Relaxed structures: Ti4InSnC2

Films of Ti4InSnC2 with (11-20) faces were cut to different thicknesses. Each has the bulk's composition, and bare surfaces. The in-plane lattice was held at the bulk's, and all atoms relaxed.

The (11-20) surface of Ti4InSnC2 (P-6m2), 4.7 Å film, relaxed in r2SCAN:
24
Lattice="13.9348 0 0 0 5.4518 0 0 0 16.1239" pbc="T T F"
Sn 6.967 1.189 6.483
In 0 2.517 6.46
Ti 4.593 2.861 6.645
Ti 9.342 2.861 6.645
C 3.523 4.553 6.596
C 10.412 4.553 6.596
Ti 2.377 0.741 6.658
Ti 11.558 0.741 6.658
Ti 4.67 0.027 8.062
Ti 9.264 0.027 8.062
C 3.482 1.807 8.062
C 10.452 1.807 8.062
Ti 2.364 3.63 8.062
Ti 11.571 3.63 8.062
Sn 6.967 3.801 8.062
In 0 5.206 8.062
Ti 2.377 0.741 9.466
Ti 11.558 0.741 9.466
Ti 4.593 2.861 9.479
Ti 9.342 2.861 9.479
C 3.523 4.553 9.528
C 10.412 4.553 9.528
Sn 6.967 1.189 9.641
In 0 2.517 9.664

The (11-20) surface of Ti4InSnC2 (P-6m2), 4.7 Å film, relaxed in PBEsol:
24
Lattice="13.8276 0 0 0 5.4106 0 0 0 16.1239" pbc="T T F"
Sn 6.914 1.142 6.5
In 0 2.52 6.476
C 3.491 4.516 6.602
C 10.336 4.516 6.602
Ti 2.361 0.748 6.665
Ti 11.467 0.748 6.665
Ti 4.559 2.829 6.652
Ti 9.268 2.829 6.652
Ti 4.632 0.028 8.062
Ti 9.195 0.028 8.062
C 3.456 1.798 8.062
C 10.371 1.798 8.062
Ti 2.346 3.608 8.062
Ti 11.482 3.608 8.062
Sn 6.914 3.756 8.062
In 0 5.193 8.062
Ti 2.361 0.748 9.459
Ti 11.467 0.748 9.459
Ti 4.559 2.829 9.471
Ti 9.268 2.829 9.471
C 3.491 4.516 9.522
C 10.336 4.516 9.522
Sn 6.914 1.142 9.624
In 0 2.52 9.647

The (11-20) surface of Ti4InSnC2 (P-6m2), 6.2 Å film, relaxed in r2SCAN:
32
Lattice="13.9348 0 0 0 5.4518 0 0 0 17.6859" pbc="T T F"
Sn 6.967 1.127 6.338
Ti 2.427 0.757 6.615
Ti 11.508 0.757 6.615
In 0 2.518 6.555
Ti 4.595 2.87 6.563
Ti 9.339 2.87 6.563
C 3.518 4.546 6.631
C 10.416 4.546 6.631
Sn 6.967 3.767 7.785
C 3.549 1.824 7.995
C 10.386 1.824 7.995
In 0 5.285 7.966
Ti 4.685 0.012 8.072
Ti 9.249 0.012 8.072
Ti 2.413 3.633 8.113
Ti 11.521 3.633 8.113
Ti 2.413 0.907 9.573
Ti 11.521 0.907 9.573
Ti 4.685 2.738 9.613
Ti 9.249 2.738 9.613
In 0 2.559 9.72
C 3.549 4.55 9.691
C 10.386 4.55 9.691
Sn 6.967 1.041 9.901
Ti 4.595 0.144 11.123
Ti 9.339 0.144 11.123
C 3.518 1.82 11.054
C 10.416 1.82 11.054
Ti 2.427 3.483 11.07
Ti 11.508 3.483 11.07
In 0 5.243 11.131
Sn 6.967 3.853 11.348

The (11-20) surface of Ti4InSnC2 (P-6m2), 6.2 Å film, relaxed in PBEsol:
32
Lattice="13.8276 0 0 0 5.4106 0 0 0 17.6859" pbc="T T F"
Sn 6.914 1.082 6.438
Ti 2.404 0.761 6.622
Ti 11.424 0.761 6.622
In 0 2.519 6.572
Ti 4.562 2.844 6.596
Ti 9.266 2.844 6.596
C 3.477 4.508 6.636
C 10.351 4.508 6.636
Sn 6.914 3.734 7.844
C 3.506 1.811 8.008
C 10.322 1.811 8.008
In 0 5.261 7.968
Ti 4.632 0.011 8.082
Ti 9.196 0.011 8.082
Ti 2.383 3.606 8.119
Ti 11.445 3.606 8.119
Ti 2.383 0.901 9.567
Ti 11.445 0.901 9.567
Ti 4.632 2.717 9.604
Ti 9.196 2.717 9.604
In 0 2.556 9.718
C 3.506 4.516 9.678
C 10.322 4.516 9.678
Sn 6.914 1.028 9.842
C 3.477 1.802 11.05
C 10.351 1.802 11.05
Ti 4.562 0.139 11.09
Ti 9.266 0.139 11.09
Ti 2.404 3.467 11.064
Ti 11.424 3.467 11.064
In 0 5.225 11.113
Sn 6.914 3.787 11.248

The (11-20) surface of Ti4InSnC2 (P-6m2), 7.8 Å film, relaxed in r2SCAN:
40
Lattice="13.9348 0 0 0 5.4518 0 0 0 19.2478" pbc="T T F"
Sn 6.967 1.12 6.265
Ti 2.439 0.768 6.64
Ti 11.495 0.768 6.64
In 0 2.543 6.553
Ti 4.597 2.844 6.568
Ti 9.338 2.844 6.568
C 3.521 4.541 6.624
C 10.413 4.541 6.624
Sn 6.967 3.705 7.839
Ti 4.702 0.012 8.031
Ti 9.233 0.012 8.031
C 3.546 1.827 8.03
C 10.389 1.827 8.03
In 0 5.317 8.01
Ti 2.418 3.639 8.082
Ti 11.517 3.639 8.082
Ti 2.449 0.903 9.624
Ti 11.485 0.903 9.624
Sn 6.967 0.986 9.624
In 0 2.638 9.624
Ti 4.664 2.75 9.624
Ti 9.271 2.75 9.624
C 3.577 4.563 9.624
C 10.358 4.563 9.624
Ti 4.702 0.012 11.217
Ti 9.233 0.012 11.217
C 3.546 1.827 11.218
C 10.389 1.827 11.218
Ti 2.418 3.639 11.166
Ti 11.517 3.639 11.166
In 0 5.317 11.238
Sn 6.967 3.705 11.408
Ti 2.439 0.768 12.607
Ti 11.495 0.768 12.607
C 3.521 4.541 12.623
C 10.413 4.541 12.623
In 0 2.543 12.695
Ti 4.597 2.844 12.68
Ti 9.338 2.844 12.68
Sn 6.967 1.12 12.983

The (11-20) surface of Ti4InSnC2 (P-6m2), 7.8 Å film, relaxed in PBEsol:
40
Lattice="13.8276 0 0 0 5.4106 0 0 0 19.2478" pbc="T T F"
Sn 6.914 1.079 6.317
In 0 2.547 6.57
Ti 4.567 2.815 6.601
Ti 9.261 2.815 6.601
C 3.492 4.507 6.638
C 10.335 4.507 6.638
Ti 2.413 0.767 6.663
Ti 11.415 0.767 6.663
Sn 6.914 3.676 7.87
Ti 4.659 0.014 8.048
Ti 9.169 0.014 8.048
C 3.512 1.813 8.047
C 10.315 1.813 8.047
In 0 5.289 8.021
Ti 2.394 3.612 8.093
Ti 11.434 3.612 8.093
Ti 2.419 0.895 9.624
Ti 11.409 0.895 9.624
Sn 6.914 0.972 9.624
In 0 2.627 9.624
Ti 4.627 2.731 9.624
Ti 9.2 2.731 9.624
C 3.539 4.526 9.624
C 10.288 4.526 9.624
Ti 4.659 0.014 11.2
Ti 9.169 0.014 11.2
C 3.512 1.813 11.2
C 10.315 1.813 11.2
Ti 2.394 3.612 11.154
Ti 11.434 3.612 11.154
In 0 5.289 11.227
Sn 6.914 3.676 11.378
Ti 2.413 0.767 12.585
Ti 11.415 0.767 12.585
Ti 4.567 2.815 12.647
Ti 9.261 2.815 12.647
C 3.492 4.507 12.61
C 10.335 4.507 12.61
In 0 2.547 12.678
Sn 6.914 1.079 12.931
